Relaxed structures: ScGa2AlO6

One point defect at a time was put into ScGa2AlO6: Ga vacancy (site 1 of 2); Sc-on-Ga antisite (site 2 of 2); Li interstitial. The perfect cell has 30 atoms. Its lattice was held, and the atoms relaxed.

ScGa2AlO6 (Cm), relaxed in PBEsol (VASP):
{"group": "Cm", "cell": {"a": 10.945, "b": 3.003, "c": 6.476, "beta": 105.7}, "sites": [["Al", "2a", 0.369, 0.5, 0.1766], ["Ga", "2a", 0.1471, 0.5, 0.3261], ["Ga", "2a", 0.3492, 0, 0.6518], ["O", "2a", 0.0175, 0.5, 0.7972], ["O", "2a", 0.1597, 0, 0.5246], ["O", "2a", 0.2087, 0, 0.1546], ["O", "2a", 0.2967, 0.5, 0.8717], ["O", "2a", 0.3468, 0.5, 0.4594], ["O", "2a", 0.4687, 0, 0.2084], ["Sc", "2a", 0.1367, 0, 0.8298]]}

A neutral Ga vacancy (site 1 of 2) in ScGa2AlO6 (Cm), 30-atom cell, spin-polarized, relaxed in PBEsol (VASP):
29
Lattice="-1.4579 0 6.3094 -5.4665 -4.5046 0.2569 5.4665 -4.5046 -0.2569" pbc="T T T"
O 1.977 -3.003 0.848
O 2.186 -5.679 0.867
Al 3.665 -4.523 0.898
O -3.281 -4.831 1.124
O -0.776 -7.508 1.17
Al -1.802 -5.988 1.155
Al -1.781 -3.003 1.197
O -0.701 -4.502 1.288
O -0.701 -1.504 1.288
Ga 1.051 -4.516 1.924
Ga 1.051 -1.49 1.924
O 3.353 -4.413 2.762
O -2.114 -6.097 3.019
O -2.218 -3.003 2.975
O 0.982 -3.003 3.172
O 1.082 -5.785 3.364
O -4.385 -4.725 3.621
Ga -2.543 -4.537 4.023
Ga -2.543 -1.469 4.023
Ga -2.602 -7.508 4.246
O -1.042 -4.512 5.077
Sc 0.233 -3.003 5.116
O -1.042 -1.494 5.077
O -1.011 -7.508 5.226
Sc 0.289 -6.015 5.23
O 1.987 -4.378 5.292
O -3.48 -6.133 5.549
Sc -5.177 -4.495 5.487
O -3.657 -3.003 5.718

A neutral Sc-on-Ga antisite (site 2 of 2) in ScGa2AlO6 (Cm), 30-atom cell, relaxed in PBEsol (VASP):
30
Lattice="-1.4579 0 6.3094 -5.4665 -4.5046 0.2569 5.4665 -4.5046 -0.2569" pbc="T T T"
O 2.124 -5.921 0.854
Al 3.754 -4.505 0.875
O 2.124 -3.088 0.854
Al -1.705 -6.031 1.206
O -3.548 -4.505 1.161
Al -1.705 -2.978 1.206
O -0.644 -7.502 1.307
O -0.682 -4.505 1.317
O -0.644 -1.507 1.307
Ga 1.121 -4.505 1.894
Ga 1.095 -7.553 2.028
Ga 1.095 -1.456 2.028
O 3.223 -4.505 2.694
O -2.372 -5.997 2.955
O -2.372 -3.013 2.955
O 1.011 -5.99 3.187
O 1.011 -3.019 3.187
O -4.606 -4.505 3.537
Ga -2.555 -7.546 4.083
Ga -2.555 -1.463 4.083
Sc -2.603 -4.505 4.401
O -0.996 -7.422 5.017
O -0.996 -1.587 5.017
O -0.819 -4.505 5.092
Sc 0.384 -6.021 5.158
Sc 0.384 -2.988 5.158
O 2.065 -4.505 5.266
Sc -5.327 -4.505 5.465
O -3.565 -5.957 5.674
O -3.565 -3.052 5.674

A neutral Li interstitial in ScGa2AlO6 (Cm), 30-atom cell, relaxed in PBEsol (VASP):
31
Lattice="-1.4579 0 6.3094 -5.4665 -4.5046 0.2569 5.4665 -4.5046 -0.2569" pbc="T T T"
O 1.906 -6.006 0.819
Al 3.854 -4.443 0.895
O 2.02 -2.887 0.911
O -3.447 -4.62 1.168
Al -1.613 -3.065 1.151
O -0.67 -7.405 1.314
Al -1.965 -6.006 1.315
O -0.67 -4.607 1.314
O -0.69 -1.502 1.33
Ga 1.144 -7.521 1.95
Ga 1.144 -4.491 1.95
Ga 1.039 -1.502 2.092
O 3.172 -4.441 2.644
O -2.295 -3.067 2.901
O -2.402 -6.006 3.097
O 1.092 -6.006 3.173
O 0.936 -3.051 3.244
O -4.53 -4.457 3.501
Ga -2.434 -1.502 3.951
Ga -2.599 -7.533 4.254
Ga -2.599 -4.479 4.254
O -0.96 -1.502 4.994
O -0.927 -7.424 5.063
Sc 0.551 -6.006 5.081
O -0.927 -4.588 5.063
Sc 0.287 -3.019 5.204
O 2.008 -4.408 5.39
Sc -5.18 -4.489 5.461
O -3.458 -3.1 5.647
O -3.469 -6.006 5.651
Li -1.562 -6.006 6.266
